Computed properties of ZrPtGe (P21/m)

ZrPtGe was modelled from VPtGe (P21/m) by replacing V by Zr.

Structure relaxed by PBEsol in our DFT code. Relaxed separately: the machine-learned potential PET-OMat-S and BEEF-vdW (VASP).

Computing times, on virtual CPUs of a shared AMD EPYC server
Method | k-points | One run
PBEsol (our DFT code) | 10×12×6 | 85 s on 1 CPU
BEEF-vdW (VASP) | 10×12×6 | not given
PET-OMat-S | n/a | under 1 s on 1 CPU
One run is the wall time to compute the 6-atom cell from scratch, at fixed geometry with those k-points, plus any analysis of its bands, orbitals and charges, which differs between methods.

BEEF-vdW is a GGA with nonlocal correlation for dispersion forces, fitted with surface chemistry in mind. The density of states is a broadened average over interpolated bands, and can be 20% or more from the value at the Fermi level itself.

Formation energy (eV/atom): PBEsol gives −0.596, PET-OMat-S gives −0.570, BEEF-vdW gives −0.514
Volume per atom (Å³): PBEsol gives 17.16, PET-OMat-S gives 17.99, BEEF-vdW gives 18.21
Bulk modulus (GPa): PBEsol gives 138, PET-OMat-S gives 110
Density of states at E_F (states/eV per atom): PBEsol gives 0.54, BEEF-vdW gives 0.59
Shear modulus (GPa): PBEsol gives 41, PET-OMat-S gives 34
Debye temperature from elasticity (K): PBEsol gives 244, PET-OMat-S gives 226
Highest phonon at Γ (cm⁻¹): PBEsol gives 275, PET-OMat-S gives 256

It has no band gap in PBEsol. r2SCAN in our DFT code has no result, as its relaxation didn't settle in 14 steps. The hybrid HSE06 in our DFT code has no result, as it relaxes the crystal to another structure.

A sample of this composition has been made, with a cell that fits Pnma (Ackerbauer, 2009).

At 0 K, PBEsol finds no imaginary vibration at the zone centre.

{"space_group": "P21/m (No. 11)", "abc_angstrom": [4.238, 3.806, 6.534], "angles": [90, 102.25, 90], "sites": [["Zr", "2e", 0.2452, 0.75, 0.4893], ["Ge", "2e", 0.3607, 0.25, 0.8271], ["Pt", "2e", 0.1763, 0.25, 0.1602]]}